Magnetic moments of EuPdIn (Pnma)

The starting structure is Materials Project mp-22322.

Method
VASP relaxed the atoms and the lattice in PBE+U, with PBE PAW potentials (Pd, In_d, Eu), a 520 eV cutoff, Gaussian smearing of 0.1 eV, U = 6 eV on Eu f and 4×6×3 k-points along the computed cell's own vectors. The spins are collinear and spin–orbit coupling is left out, so no moment has an orbital part. An atom's moment is the part within a sphere round it, so the atoms' moments needn't add up to the cell's. In a test, a search of spin orders like the one below ended with antiparallel spins for three in four known antiferromagnets, and with parallel ones for seven in eight ferromagnets.

Computing times, on virtual CPUs of a shared Intel Xeon server
Method | k-points | Work | Runs | Total CPU time
PBE+U (VASP) | 4×6×3 | 1 cell of 12 atoms, relaxed | 7 | 35 h
A total includes any relaxation, mostly from another method's geometry, and further runs for band edges, spin states, other properties or references, whose cells and meshes can differ.

The PBE+U formation energy is against the pure elements, each relaxed by the same method, and has no fitted corrections. In a test on known compounds, such values lay typically 0.05 eV per atom from measured enthalpies, and over 0.18 in one case of ten. It doesn't show whether the crystal is stable against other compounds.

Results
Property | Method and value
Net spin moment of the 12-atom cell | PBE+U gives 28.53 μB
Formation energy | PBE+U gives −0.677 eV/atom
Volume | PBE+U gives 24.94 Å³ per atom

In PBE+U the state given has parallel spins, and no gap or one of under 0.1 eV. Its spins started with sizes of 7 μB on Eu. The crystal was first relaxed from a start with parallel spins, and two other patterns of signs were then tried at that geometry. The first state is the one given. The nearest other had antiparallel spins that cancel, and lay within 1 meV per atom of Eu of it, above or below. So small a difference leaves the true order open. The relaxation kept the symmetry of the atoms and their starting spins. Any distortions of under 0.02 Å were then averaged out.

Structure
The crystal is orthorhombic (Pnma). Its 12-atom cell in JSON:
{"lattice_angstrom": [[7.5571, 0.0, 0.0], [0.0, 4.5985, 0.0], [0.0, 0.0, 8.611]], "species": ["Pd", "Pd", "Pd", "Pd", "In", "In", "In", "In", "Eu", "Eu", "Eu", "Eu"], "fractional": [[0.2251, 0.75, 0.6228], [0.2749, 0.25, 0.1228], [0.7251, 0.75, 0.8772], [0.7749, 0.25, 0.3772], [0.1464, 0.25, 0.4363], [0.3536, 0.75, 0.9363], [0.6464, 0.25, 0.0637], [0.8536, 0.75, 0.5637], [0.5324, 0.25, 0.6794], [0.4676, 0.75, 0.3206], [0.0324, 0.25, 0.8206], [0.9676, 0.75, 0.1794]]}

Spin moments in μB, in the same order of atoms:
PBE+U: −0.02 −0.02 −0.02 −0.02 0.00 0.00 0.00 0.00 6.74 6.74 6.74 6.74